Relaxed structures: RuGe

In RuGe, every Ru atom was replaced by Mo or Pt. Each began in the structure of RuGe, and the atoms and the lattice relaxed within its symmetry.

MoGe (P213), held on the lattice of RuGe, relaxed in PBE (VASP):
{"group": "P2_13", "cell": {"a": 4.893}, "sites": [["Ge", "4a", 0.0975, 0.0975, 0.0975], ["Mo", "4a", 0.1113, 0.6113, 0.8887]]}
